Magnetic moments of Li2FeV3O10 (Pm)

The starting structure is that of LiV2O5 (Pm), with the V on one of its sites replaced by Fe.

Method
VASP relaxed the atoms and the lattice in PBE+U, with PBE PAW potentials (Li_sv, O, V_pv, Fe_pv), a 520 eV cutoff, Gaussian smearing of 0.05 eV, U = 3.25 eV on V d, U = 5.3 eV on Fe d and 5×7×2 k-points along the computed cell's own vectors. r2SCAN was run once at that geometry, with no U, from the same starting spins. The spins are collinear and spin–orbit coupling is left out, so no moment has an orbital part. An atom's moment is the part within a sphere round it, so the atoms' moments needn't add up to the cell's. In a test, such moments on V to Ni lay typically 0.2 to 0.4 μB from measured ordered moments.

Computing times, on virtual CPUs of a shared Intel Xeon server
Method | k-points | Work | Runs | Total CPU time
PBE+U (VASP) | 5×7×2 | 1 cell of 16 atoms, relaxed | 3 | 40 min
r2SCAN (VASP) | 5×7×2 | 1 cell of 16 atoms, fixed geometry | 1 | 47 min
A total includes any relaxation, mostly from another method's geometry, and further runs for band edges, spin states, other properties or references, whose cells and meshes can differ.

The atoms moved far, or the cell changed much in shape, as it relaxed. So its bonds may not be those of the starting structure. The PBE+U formation energy is against the pure elements, each relaxed by the same method but with no U on V or Fe. It includes the fitted corrections of Wang et al. (2021) that the Materials Project uses: −0.687 eV for each O, −1.700 eV for each V and −2.256 eV for each Fe. In a test on known compounds, such values lay typically 0.05 eV per atom from measured enthalpies, and over 0.18 in one case of ten. It doesn't show whether the crystal is stable against other compounds.

Structure
The crystal is monoclinic (Pm). Its 16-atom cell in extended XYZ format, in Å:
16
Lattice="4.9916 0 0.1578 0 3.5532 0 0.3611 0 11.8001" pbc="T T T"
Li 3.369 0 10.075
Li 1.505 1.777 2.563
O 2.942 0 1.575
O 2.293 1.777 7.041
O 2.641 1.777 10.386
O 3.089 0 4.519
O 5.095 0 11.183
O 0.251 1.777 4.87
O 0.171 1.777 1.004
O 5.12 0 6.669
O 5.145 1.777 8.804
O 0.382 0 2.859
V 0.675 1.777 6.996
V 4.548 0 1.254
V 4.695 0 4.725
Fe 0.881 1.777 10.464

Spin moments in μB, in the same order of atoms:
PBE+U: 0.00 0.00 0.00 0.00 0.32 0.00 0.09 0.00 0.03 0.00 0.06 0.00 0.06 0.08 0.01 4.16
r2SCAN: 0.00 0.00 −0.01 0.01 0.40 0.00 0.12 0.00 0.04 0.00 0.08 0.00 0.06 0.13 0.02 3.92

Results
Property | Method and value
Net spin moment of the 16-atom cell | PBE+U gives 5.00 μB, r2SCAN gives 5.00 μB
Formation energy | PBE+U gives −2.191 eV/atom
Volume | PBE+U gives 13.07 Å³ per atom

In PBE+U the state given has parallel spins, and a gap at the computed k-points. Its spins started with sizes of 3 μB on V and 5 μB on Fe. The crystal was relaxed from a start with parallel spins. No other order was tried, so the true one is left open. The relaxation kept the symmetry of the atoms and their starting spins. Any distortions of under 0.02 Å were then averaged out.